Relaxed structures: Mg2HfIn

One point defect at a time was put into Mg2HfIn: Mg vacancy; In-on-Mg antisite; In interstitial. The perfect cell has 32 atoms. Its lattice was held, and the atoms relaxed.

A neutral Mg vacancy in Mg2HfIn (P4/mmm), 32-atom cell, relaxed in r2SCAN:
{"group": "Fmmm", "cell": {"a": 8.985, "b": 17.303, "c": 17.303}, "sites": [["Hf", "16j", 0.25, 0.25, 0.1241], ["Hf", "16n", 0.2458, 0, 0.3754], ["In", "16k", 0.25, 0.125, 0.25], ["In", "16o", 0.249, 0.124, 0.5], ["Mg", "4b", 0, 0, 0.5], ["Mg", "8c", 0, 0.25, 0.25], ["Mg", "8h", 0, 0.2491, 0.5], ["Mg", "8i", 0, 0, 0.247], ["Mg", "16m", 0, 0.1211, 0.1193], ["Mg", "16m", 0, 0.1256, 0.3742]]}

A neutral Mg vacancy in Mg2HfIn (P4/mmm), 32-atom cell, relaxed in PBEsol:
{"group": "Fmmm", "cell": {"a": 8.947, "b": 17.181, "c": 17.181}, "sites": [["Hf", "16j", 0.25, 0.25, 0.1242], ["Hf", "16n", 0.2454, 0, 0.1248], ["In", "16k", 0.25, 0.125, 0.25], ["In", "16o", 0.2491, 0.1238, 0], ["Mg", "4a", 0, 0, 0], ["Mg", "8c", 0, 0.25, 0.25], ["Mg", "8h", 0, 0.249, 0], ["Mg", "8i", 0, 0, 0.2529], ["Mg", "16m", 0, 0.1205, 0.3812], ["Mg", "16m", 0, 0.1255, 0.1258]]}

A neutral In-on-Mg antisite in Mg2HfIn (P4/mmm), 32-atom cell, relaxed in r2SCAN:
{"group": "Fmmm", "cell": {"a": 8.985, "b": 17.303, "c": 17.303}, "sites": [["Hf", "16j", 0.25, 0.25, 0.1257], ["Hf", "16n", 0.2441, 0, 0.1229], ["In", "4a", 0, 0, 0], ["In", "16k", 0.25, 0.1241, 0.25], ["In", "16o", 0.2452, 0.1275, 0.5], ["Mg", "4b", 0, 0, 0.5], ["Mg", "8c", 0, 0.25, 0.25], ["Mg", "8h", 0, 0.2492, 0], ["Mg", "8i", 0, 0, 0.2518], ["Mg", "16m", 0, 0.1243, 0.3747], ["Mg", "16m", 0, 0.1262, 0.1257]]}

A neutral In-on-Mg antisite in Mg2HfIn (P4/mmm), 32-atom cell, relaxed in PBEsol:
{"group": "Fmmm", "cell": {"a": 8.947, "b": 17.181, "c": 17.181}, "sites": [["Hf", "16j", 0.25, 0.25, 0.1257], ["Hf", "16n", 0.2443, 0, 0.3771], ["In", "4b", 0, 0, 0.5], ["In", "16k", 0.25, 0.1241, 0.25], ["In", "16o", 0.2456, 0.1274, 0], ["Mg", "4a", 0, 0, 0], ["Mg", "8c", 0, 0.25, 0.25], ["Mg", "8h", 0, 0.2492, 0.5], ["Mg", "8i", 0, 0, 0.2484], ["Mg", "16m", 0, 0.1244, 0.1253], ["Mg", "16m", 0, 0.1262, 0.3745]]}

A neutral In interstitial in Mg2HfIn (P4/mmm), 32-atom cell, relaxed in r2SCAN:
33
Lattice="0 0 8.9847 8.6516 0 4.4923 0 8.6516 4.4923" pbc="T T T"
Mg 1.976 0.057 2.246
Hf 4.358 0.095 4.296
In 2.056 2.194 4.526
In 6.456 2.314 4.767
Mg 2.199 0.07 6.739
Mg 6.417 0.057 6.739
Mg 4.227 2.218 6.739
Mg 8.626 2.21 6.739
Mg 0.214 2.34 6.739
Mg 2.102 4.395 6.739
Mg 6.419 4.481 6.739
Mg 3.977 6.444 6.739
In 6.456 2.314 8.71
In 2.056 2.194 8.951
Hf 4.236 4.365 9.022
Hf 8.604 4.401 8.986
In 2.109 6.584 8.986
Hf 8.485 0.057 9.145
Hf 4.358 0.095 9.181
In 6.407 6.461 9.235
Mg 6.459 1.289 11.231
In 4 2.327 11.231
Mg 6.45 4.319 11.231
Mg 2.072 4.386 11.231
Mg 0.232 6.463 11.231
Mg 4.216 6.591 11.231
Mg 8.616 6.572 11.231
In 6.407 6.461 13.227
Hf 8.485 0.057 13.317
Hf 4.236 4.365 13.44
Hf 8.604 4.401 13.476
In 2.109 6.584 13.476
Mg 6.432 7.47 15.723

A neutral In interstitial in Mg2HfIn (P4/mmm), 32-atom cell, relaxed in PBEsol:
33
Lattice="0 0 8.9473 8.5905 0 4.4736 0 8.5905 4.4736" pbc="T T T"
Mg 1.963 0.059 2.237
Hf 4.327 0.095 4.282
In 2.042 2.177 4.503
In 6.41 2.299 4.742
Mg 2.182 0.071 6.71
Mg 6.371 0.058 6.71
Mg 4.197 2.204 6.71
Mg 8.565 2.197 6.71
Mg 0.213 2.325 6.71
Mg 2.086 4.365 6.71
Mg 6.373 4.448 6.71
Mg 3.947 6.4 6.71
In 6.41 2.299 8.679
In 2.042 2.177 8.918
Hf 8.544 4.372 8.948
In 2.094 6.54 8.948
Hf 4.204 4.335 8.983
Hf 4.327 0.095 9.139
Hf 8.425 0.056 9.102
In 6.36 6.415 9.197
Mg 6.419 1.27 11.184
In 3.977 2.311 11.184
Mg 6.403 4.285 11.184
Mg 2.058 4.354 11.184
Mg 0.232 6.418 11.184
Mg 4.185 6.542 11.184
Mg 8.556 6.525 11.184
In 6.36 6.415 13.171
Hf 8.425 0.056 13.266
Hf 4.204 4.335 13.385
Hf 8.544 4.372 13.42
In 2.094 6.54 13.42
Mg 6.385 7.413 15.658
